Crystal record: Ba4Ag3Al (Pmm2)

Ba4Ag3Al was derived from Ba4Zn3Al (Pmm2) by replacing Zn by Ag.

We optimised the atoms and lattice with plane-wave r2SCAN in VASP, keeping the symmetry. We then ran GAM (VASP) on the result. For comparison we relaxed it with PBEsol (VASP) and the machine-learned potential PET-OMat-S.

Computing times, on virtual CPUs of a shared Intel Xeon server
Method | k-points | One run
r2SCAN (VASP) | 8×7×4 | 5.8 min on 16 CPUs
PBEsol (VASP) | 8×7×4 | 3.9 min on 4 CPUs
GAM (VASP) | 8×7×4 | 16 min on 1 CPU
PET-OMat-S | n/a | under 1 s on 1 CPU
One run is the wall time to compute the 8-atom cell from scratch, at fixed geometry with those k-points, plus any analysis of its bands, orbitals and charges, which differs between methods.

The cell's proportions changed by 23% as it relaxed. GAM is a nonseparable gradient functional of the Minnesota family, made for molecules, including those with transition metals. The density of states is a broadened average over interpolated bands, and can be 20% or more from the value at the Fermi level itself.

The crystal is orthorhombic, Pmm2 (No. 25), with a = 4.820 Å, b = 4.932 Å, c = 12.377 Å. Its sites are Al 1d (1/2, 1/2, 0.9069); Ag 1a (0, 0, 0.2898), 1c (1/2, 0, 0.8024), 1b (0, 1/2, 0.4157); Ba 1a (0, 0, 0.9940), 1c (1/2, 0, 0.4891), 1b (0, 1/2, 0.7086), 1d (1/2, 1/2, 0.2118).

Formation energy (eV/atom): r2SCAN gives −0.227, PBEsol gives −0.198, PET-OMat-S gives −0.228
Volume per atom (Å³): r2SCAN gives 36.78, PBEsol gives 34.59, PET-OMat-S gives 37.35
Bulk modulus (GPa): PET-OMat-S gives 20
Density of states within 0.4 eV of E_F (states/eV per atom): r2SCAN gives 0.81, PBEsol gives 0.83, GAM gives 0.92

It has no band gap in r2SCAN, and the states at the Fermi level are mainly Ba d and Ag p.

At 0 K, PET-OMat-S finds no imaginary vibration in a supercell of 32 atoms.